Relaxed structures from a DFT study of interstitial Cu in Sb2Te3 (R-3m)

They can include metastable forms and reference structures, such as a clean host or a free molecule. Learned potentials proposed many of the starting structures, and made any amorphous part.

A periodic cell (CuSb20Te30, net moment 1 μB), relaxed in DD-RSH-CAM:
51
Lattice="10.7161 -3.7122 0 -4.2864 2.4748 -10.3073 0 14.8487 0" pbc="T T T"
Te -2.144 6.208 -10.306
Te -0.005 9.912 -10.29
Te 2.14 13.644 -10.3
Sb 6.451 8.678 -8.455
Sb 6.435 1.209 -8.36
Sb 4.301 4.925 -8.361
Sb 0.015 4.968 -8.361
Sb 0.023 12.432 -8.368
Sb 4.274 12.39 -8.359
Sb -2.116 16.114 -8.379
Sb 2.158 1.257 -8.318
Sb -2.165 8.629 -8.32
Sb 2.126 8.715 -8.324
Te -2.155 3.733 -6.661
Te 2.135 3.743 -6.654
Te 6.405 3.698 -6.661
Te 4.318 7.46 -6.656
Te -2.201 11.203 -6.658
Te 6.417 11.161 -6.692
Te -0.018 14.884 -6.657
Te 4.274 0.02 -6.65
Te -0.029 7.448 -6.648
Te 2.105 11.189 -6.642
Cu 6.432 8.678 -5.162
Te 6.456 -1.184 -3.662
Te 0.009 2.481 -3.672
Te 4.301 2.492 -3.663
Te 8.589 2.49 -3.677
Te 2.163 6.189 -3.671
Te 0.039 9.886 -3.685
Te 4.346 9.872 -3.672
Te 8.543 9.903 -3.668
Te 2.174 13.628 -3.677
Te 6.445 6.197 -3.638
Sb 8.559 -2.409 -1.961
Sb 2.129 1.258 -1.966
Sb 6.427 1.304 -1.961
Sb -0.012 4.966 -2.012
Sb 8.589 4.97 -1.971
Sb 2.119 8.642 -1.962
Sb 0.018 12.362 -2.001
Sb 4.31 12.443 -2.008
Sb 4.259 4.959 -1.946
Sb 6.409 8.681 -1.878
Te 4.289 0.016 -0.021
Te 8.574 0.019 -0.009
Te 6.436 3.751 0
Te 0.005 7.428 -0.03
Te 8.574 7.443 -0.011
Te 2.15 11.161 -0.035
Te -0.004 14.849 -0.019
